Computed properties of Zr2WC3 (I4/mmm)

This crystal was derived from Ta2MoC3 (I4/mmm; itself made from TaC by substitution) by replacing Mo by W, then replacing Ta by Zr.

Structure relaxed by PBE in the program GPAW. Relaxed separately: the machine-learned potential MACE-MPA-0.

Computing times, on virtual CPUs of a shared server
Method | k-points | One run
PBE (GPAW) | 11×11×11 | 4 min on 4 CPUs
MACE-MPA-0 | n/a | under 1 s on 1 CPU
One run is the wall time to compute the 6-atom cell from scratch, at fixed geometry with those k-points, plus any analysis of its bands, orbitals and charges, which differs between methods.

A machine-learned potential finds that this structure, once disturbed, distorts and gains at least 11 meV per atom. The density of states is a broadened average over interpolated bands, and can be 20% or more from the value at the Fermi level itself. The formation energy's elemental references include diamond-cubic C.

The crystal is tetragonal (I4/mmm). Its primitive cell in JSON:
{"lattice_angstrom": [[0.0, 0.0, 3.2428], [-3.2428, 0.0, 0.0], [1.6214, -6.8386, 1.6214]], "species": ["C", "C", "C", "W", "Zr", "Zr"], "fractional": [[0.0, 0.0, 0.0], [0.6604, 0.3396, 0.6792], [0.3396, 0.6604, 0.3208], [0.5, 0.5, 0.0], [0.835, 0.165, 0.33], [0.165, 0.835, 0.67]]}

Property | Method and value
Formation energy (eV/atom) | PBE gives −0.567, MACE-MPA-0 gives −0.537
Volume per atom (Å³) | PBE gives 11.99, MACE-MPA-0 gives 12.08
Bulk modulus (GPa) | MACE-MPA-0 gives 316
Density of states at E_F (states/eV per atom) | PBE gives 0.37

It has no band gap in PBE, and the states at the Fermi level are mainly W d and Zr d.

At 0 K, MACE-MPA-0 finds it unstable, with imaginary vibration in a supercell of 24 atoms (down to 54i cm⁻¹).